Relaxed structures: KTiHf2O6

In KTiHf2O6, every Hf atom was replaced by Zr or Sn. Each began in the structure of KTiHf2O6, and the atoms and the lattice relaxed within its symmetry.

KTiHf2O6 (Amm2), spin-polarized, unstable to distortion according to a learned potential, relaxed in PBEsol (VASP):
{"group": "Amm2", "cell": {"a": 8.12, "b": 5.61, "c": 5.93}, "sites": [["Hf", "4c", 0.2493, 0, 0.5012], ["K", "2a", 0, 0, 0.0097], ["O", "2a", 0, 0, 0.4977], ["O", "2b", 0.5, 0, 0.4594], ["O", "8f", 0.2884, 0.225, 0.2106], ["Ti", "2b", 0.5, 0, 0.1484]]}

KTiHf2O6 (Amm2), spin-polarized, unstable to distortion according to a learned potential, relaxed in revTPSS (VASP):
{"group": "Amm2", "cell": {"a": 8.203, "b": 5.668, "c": 5.915}, "sites": [["Hf", "4c", 0.2475, 0, 0.5008], ["K", "2a", 0, 0, 0.006], ["O", "2a", 0, 0, 0.4979], ["O", "2b", 0.5, 0, 0.4587], ["O", "8f", 0.2865, 0.2269, 0.2122], ["Ti", "2b", 0.5, 0, 0.1469]]}

KTiSn2O6 (Amm2), relaxed in revTPSS (VASP):
{"group": "Amm2", "cell": {"a": 7.375, "b": 5.893, "c": 9.149}, "sites": [["K", "2a", 0, 0, 0.17], ["O", "2a", 0, 0, 0.4769], ["O", "2b", 0.5, 0, 0.4073], ["O", "8f", 0.3139, 0.2207, 0.1573], ["Sn", "4c", 0.2668, 0, 0.5403], ["Ti", "2b", 0.5, 0, 0.1957]]}
